NbSbCl (R3m)

This crystal was built from NbPCl (R3m; itself made from CrS2 by substitution) by replacing P by Sb.

How was it computed?
Structure relaxed by PBE+D3(BJ) in the program VASP.

Computing times, on virtual CPUs of a shared server
Method | k-points | One run
PBE+D3(BJ) (VASP) | 12×12×12 | 69 s on 1 CPU
One run is the wall time to compute the 3-atom cell from scratch, at fixed geometry with those k-points, plus any analysis of its bands, orbitals and charges, which differs between methods.

The cell's proportions changed by 26% as it relaxed. A machine-learned potential finds that this structure, once disturbed, distorts and gains at least 16 meV per atom. The density of states is a broadened average over interpolated bands, and can be 20% or more from the value at the Fermi level itself. In a related crystal, the density of states at E_F still moved on a denser k-mesh. The Fermi velocity is from interpolated bands, which at times puts it 10 to 20% too low.

Where are the atoms?
data_NbSbCl
_symmetry_space_group_name_H-M 'R3m'
_symmetry_Int_Tables_number 160
_cell_length_a 3.166
_cell_length_b 3.166
_cell_length_c 23.057
_cell_angle_alpha 90
_cell_angle_beta 90
_cell_angle_gamma 120
loop_
_atom_site_label
_atom_site_fract_x
_atom_site_fract_y
_atom_site_fract_z
Sb1 0 0 0.4259
Cl1 0 0 0.5833
Nb1 0 0 0.9908

What does the calculation predict?
Property | PBE+D3(BJ)
Formation energy (eV/atom) | −0.534
Volume per atom (Å³) | 22.24
Density of states at E_F (states/eV per atom) | 0.49
Mean Fermi velocity (10⁵ m/s) | 4.5

It has no band gap in PBE+D3(BJ), and the states at the Fermi level are mainly Nb d. Local-orbital LDA in the program SIESTA disagrees on the formation energy, giving −0.760 eV/atom.